Computed properties of BaMgB2O5 (C2)

The starting structure is a calculated one, made by putting other elements into a structure from the Materials Project or the Crystallography Open Database and relaxing it with the learned potential PET-OMat.

Our DFT code relaxed the cell in HSE06, with our DFT code's soft PAW datasets, plane waves to 420 eV, Gaussian smearing of 0.02 eV. A copy was also relaxed with r2SCAN (our DFT code), the machine-learned potential SevenNet-0+D3(BJ) and r2SCAN+D3(BJ) (our DFT code).

Computing times, on virtual CPUs of a shared AMD EPYC server
Method | k-points | One run
HSE06 (our DFT code) | 5×5×7 | 78 s on 2 CPUs
r2SCAN (our DFT code) | 5×5×7 | 52 s on 1 CPU
r2SCAN+D3(BJ) (our DFT code) | 5×5×7 | 38 s on 1 CPU
HSE12s (our DFT code) | 3×3×4 | 59 s on 1 CPU
HSE06+BSE (VASP) | 5×5×7 | not given
SevenNet-0+D3(BJ) | n/a | under 1 s on 1 CPU
One run is the wall time to compute the 9-atom cell from scratch, at fixed geometry with those k-points, plus any analysis of its bands, orbitals and charges, which differs between methods. Semilocal runs correct the energies, forces and stresses of HSE12s (our DFT code) for a coarse k-mesh, and a single run's time leaves them out. The time of a method with +BSE in its name includes its semilocal bands and screening, but not the run whose gap it borrows.

The crystal is monoclinic (C2). Its primitive cell in fractional coordinates:
a, b, c = 5.605, 5.605, 4.11 Å; α, β, γ = 94.33°, 94.33°, 110.72°
B 0.4774 0.8689 0.3758
B 0.1311 0.5226 0.6242
O 0.2368 0.7632 0.5
O 0.9152 0.481 0.7745
O 0.519 0.0848 0.2255
O 0.6569 0.7601 0.4114
O 0.2399 0.3431 0.5886
Mg 0.5929 0.4071 0.5
Ba 0.9983 0.0017 0

At 0 K, HSE06 finds no imaginary vibration at the zone centre.

Property | HSE06 | r2SCAN | SevenNet-0+D3(BJ) | r2SCAN+D3(BJ)
Band gap (eV) | 6.09 | 5.03 | n/a | 5.12
Formation energy (eV/atom) | −2.798 | −2.907 | −2.788 | −2.931
Volume per atom (Å³) | 13.30 | 13.12 | 13.21 | 12.89
Mean static permittivity | n/a | n/a | n/a | 7.5
Bulk modulus (GPa) | n/a | n/a | 54 | n/a
Harmonic-mean electron mass (m_e) | n/a | 0.521 | n/a | 0.521

In HSE06 the gap is indirect. All-electron LDA in the program Elk has no result, as it failed a test of convergence. Excitons were added by the Bethe-Salpeter equation (HSE06+BSE, in VASP), on PBEsol bands moved rigidly to the gap of HSE06. In tests, such excitons' binding energies lay up to 35% above those of published calculations. The ions are held still. In a polar crystal their screening weakens the real binding, at times severalfold if it is well under 1 eV. The equation's k-mesh and limited bands can put its refractive index 5% off, or 10% near the absorption edge. HSE06's gap is often 1 to 3 eV too narrow in a wide-gap crystal, and about 1 eV in a thin film, which puts the excitons too low by as much, and an index up to 15% too high. In HSE06+BSE, the lowest direct exciton's binding energy is 0.90 eV, the lowest bright exciton's energy is 5.51 eV and the mean refractive index at 589 nm is 1.75. The binding energy counts from the smallest direct gap, and that exciton is bright.